Relaxed structures: Sr2Cu4GeP3

One point defect at a time was put into Sr2Cu4GeP3: Sr vacancy; Ge interstitial. The perfect cell has 40 atoms. Its lattice was held, and the atoms relaxed.

A neutral Sr vacancy in Sr2Cu4GeP3 (P-4m2), 40-atom cell, relaxed in r2SCAN:
39
Lattice="0 8.2782 0 -8.2782 0 0 4.1391 4.1391 9.9706" pbc="T T T"
Cu -4.139 4.163 0.013
Cu -6.182 6.209 0.01
Cu -2.096 6.209 0.01
Cu -4.139 8.254 0.013
Cu 0 0.136 0.074
Cu -6.334 2.07 0.076
Cu -1.945 2.07 0.076
Cu 0 4.003 0.074
P -6.212 4.135 1.276
P -2.066 4.135 1.276
P -6.212 8.282 1.276
P -2.066 8.282 1.276
Sr -4.139 2.07 2.413
Sr -4.139 6.209 2.435
Sr 0 6.209 2.371
Cu -6.276 4.116 3.619
Cu -2.003 4.116 3.619
Cu -6.276 8.302 3.619
Cu -2.003 8.302 3.619
Ge -1.994 2.07 4.929
Ge 1.994 2.07 4.929
P -4.139 4.131 4.972
P 0 4.131 4.99
Ge -2.041 6.209 4.965
Ge 2.041 6.209 4.965
P -4.139 8.287 4.972
P 0 8.287 4.99
Cu -4.139 6.209 6.269
Cu 0 6.209 6.339
Cu -4.139 10.348 6.269
Cu 0 10.348 6.349
Sr -2.077 4.14 7.57
Sr 2.077 4.14 7.57
Sr -2.077 8.278 7.57
Sr 2.077 8.278 7.57
P -4.139 6.209 8.648
P 0 6.209 8.723
P -4.139 10.348 8.699
P 0 10.348 8.69

A neutral Sr vacancy in Sr2Cu4GeP3 (P-4m2), 40-atom cell, relaxed in PBEsol:
39
Lattice="0 8.1948 0 -8.1948 0 0 4.0974 4.0974 9.8734" pbc="T T T"
Cu -4.097 4.118 0.014
Cu -6.127 6.146 0.012
Cu -2.068 6.146 0.012
Cu -4.097 8.174 0.014
Cu 0 0.096 0.051
Cu -6.239 2.049 0.056
Cu -1.955 2.049 0.056
Cu 0 4.001 0.051
P -6.153 4.09 1.262
P -2.042 4.09 1.262
P -6.153 8.202 1.262
P -2.042 8.202 1.262
Sr -4.097 2.049 2.39
Sr -4.097 6.146 2.409
Sr 0 6.146 2.361
Cu -6.202 4.078 3.578
Cu -1.993 4.078 3.578
Cu -6.202 8.214 3.578
Cu -1.993 8.214 3.578
Ge -1.987 2.049 4.884
Ge 1.987 2.049 4.884
P -4.097 4.086 4.924
P 0 4.094 4.942
Ge -2.025 6.146 4.92
Ge 2.025 6.146 4.92
P -4.097 8.206 4.924
P 0 8.198 4.942
Cu -4.097 6.146 6.229
Cu -4.097 10.243 6.231
Cu 0 6.146 6.29
Cu 0 10.243 6.294
Sr -2.054 4.097 7.492
Sr 2.054 4.097 7.492
Sr -2.054 8.195 7.492
Sr 2.054 8.195 7.492
P -4.097 6.146 8.573
P 0 6.146 8.644
P -4.097 10.243 8.62
P 0 10.243 8.611

A neutral Ge interstitial in Sr2Cu4GeP3 (P-4m2), 40-atom cell, relaxed in r2SCAN:
41
Lattice="0 8.2782 0 -8.2782 0 0 4.1391 4.1391 9.9706" pbc="T T T"
Cu -6.369 2.055 0.035
Cu -4.333 4.298 0.04
Cu -2.03 2.009 0.091
Cu -0.043 4.105 0.063
Cu -6.266 6.234 0.066
Cu -2.129 6.276 0.104
Cu -4.164 8.247 0.089
Cu 0.008 8.282 0.075
P -2.1 4.168 1.322
P -6.248 8.287 1.333
P -2.013 8.275 1.317
P -6.324 4.174 1.364
Sr -4.234 2.308 2.138
Sr 0.011 6.152 2.44
Sr -0.022 2.107 2.504
Sr -4.18 6.155 2.457
Cu -1.675 8.125 3.632
Cu -6.186 8.316 3.647
Cu -2.134 4.12 3.703
Cu -6.277 4.155 3.764
P -3.775 8.636 3.893
Ge -2.313 10.338 4.989
P -4.218 4.028 5.061
P -0.111 4.164 5.066
Ge -2.101 6.166 5.072
Ge 1.975 6.262 5.089
P 0.073 8.232 5.087
Ge 2.024 10.318 5.075
Ge -4.588 8.129 5.825
Cu -0.102 10.34 6.32
Cu -0.042 6.197 6.427
Cu -4.142 5.921 6.463
Cu -4.26 10.442 6.554
Sr -2.09 4.11 7.653
Sr 1.96 4.132 7.662
Sr -2.108 8.264 7.665
Sr 1.844 8.278 7.915
P -0.095 10.394 8.714
P -4.203 6.151 8.753
P -0.091 6.199 8.802
P -4.2 10.36 8.823

A neutral Ge interstitial in Sr2Cu4GeP3 (P-4m2), 40-atom cell, relaxed in PBEsol:
41
Lattice="0 8.1948 0 -8.1948 0 0 4.0974 4.0974 9.8734" pbc="T T T"
Cu -6.286 2.038 0.046
Cu -4.25 4.219 0.036
Cu -2.036 2.007 0.085
Cu -0.053 4.074 0.056
Cu -6.208 6.173 0.068
Cu -2.106 6.2 0.095
Cu -4.126 8.177 0.1
Cu -0.005 8.199 0.076
P -6.263 4.128 1.338
P -2.073 4.123 1.308
P -6.194 8.203 1.315
P -2.012 8.197 1.304
Sr -4.185 2.295 2.148
Sr -4.147 6.056 2.397
Sr -0.002 6.097 2.428
Sr -0.024 2.086 2.465
Cu -1.683 8.089 3.591
Cu -6.171 8.206 3.609
Cu -6.223 4.104 3.706
Cu -2.107 4.084 3.669
P -3.827 8.471 3.787
Ge -2.256 10.196 4.94
P -4.165 4.013 4.993
P -0.095 4.104 5.02
Ge -2.112 6.138 5.021
Ge 1.977 6.176 5.044
Ge 2.023 10.212 5.017
P 0.062 8.166 5.053
Ge -4.457 8.076 5.812
Cu -0.086 10.243 6.284
Cu -4.12 5.858 6.42
Cu -0.051 6.129 6.366
Cu -4.185 10.372 6.485
Sr -2.063 4.075 7.581
Sr 1.942 4.088 7.596
Sr -2.065 8.185 7.624
Sr 1.827 8.195 7.805
P -0.084 10.29 8.643
P -4.161 6.098 8.679
P -0.083 6.135 8.718
P -4.157 10.26 8.733
